Cu3AuSb8 (C2/m)

Cu3AuSb8 was derived from PdSb2 (Pnnm) by replacing Pd by Cu, then replacing 25% of the Cu by Au in an ordered pattern.

Method
r2SCAN: meta-GGA DFT, gave the structure
PBEsol: plane-wave DFT, relaxed for itself
SevenNet-0: machine-learned potential, relaxed for itself

Computing times, on virtual CPUs of a shared AMD EPYC server
Method | k-points | One run
r2SCAN | 5×5×5 | 2.1 min on 1 CPU
PBEsol | 5×5×5 | 93 s on 1 CPU
r2SCAN+SOC | 5×5×5 | 73 s on 6 CPUs
SevenNet-0 | n/a | under 1 s on 1 CPU
One run is the wall time to compute the 12-atom cell from scratch, at fixed geometry with those k-points, plus any analysis of its bands, orbitals and charges, which differs between methods.

The density of states is a broadened average over interpolated bands, and can be 20% or more from the value at the Fermi level itself.

Structure
data_Cu3AuSb8
_symmetry_space_group_name_H-M 'C2/m'
_symmetry_Int_Tables_number 12
_cell_length_a 10.655
_cell_length_b 8.228
_cell_length_c 8.426
_cell_angle_alpha 90
_cell_angle_beta 128.93
_cell_angle_gamma 90
loop_
_atom_site_label
_atom_site_fract_x
_atom_site_fract_y
_atom_site_fract_z
Au1 0 0 0
Cu1 0 0.5 0
Cu2 0 0.2494 0.5
Sb1 0.2984 0 0.379
Sb2 0.2052 0 0.638
Sb3 0.4245 0.2403 0.1375

Properties
Property | Method and value
Formation energy (eV/atom) | r2SCAN gives 0.056, PBEsol gives 0.025, SevenNet-0 gives 0.019
Volume per atom (Å³) | r2SCAN gives 23.94, PBEsol gives 23.29, SevenNet-0 gives 23.96
Bulk modulus (GPa) | PBEsol gives 80, SevenNet-0 gives 63
Density of states within 0.4 eV of E_F (states/eV per atom) | r2SCAN gives 0.43, PBEsol gives 0.45
Shear modulus (GPa) | PBEsol gives 23, SevenNet-0 gives 12
Debye temperature from elasticity (K) | PBEsol gives 196, SevenNet-0 gives 143

It has no band gap in r2SCAN, and the states at the Fermi level are mainly Sb p.

Stability
At 0 K, r2SCAN finds no imaginary vibration at the zone centre. In r2SCAN it is unstable against its elements.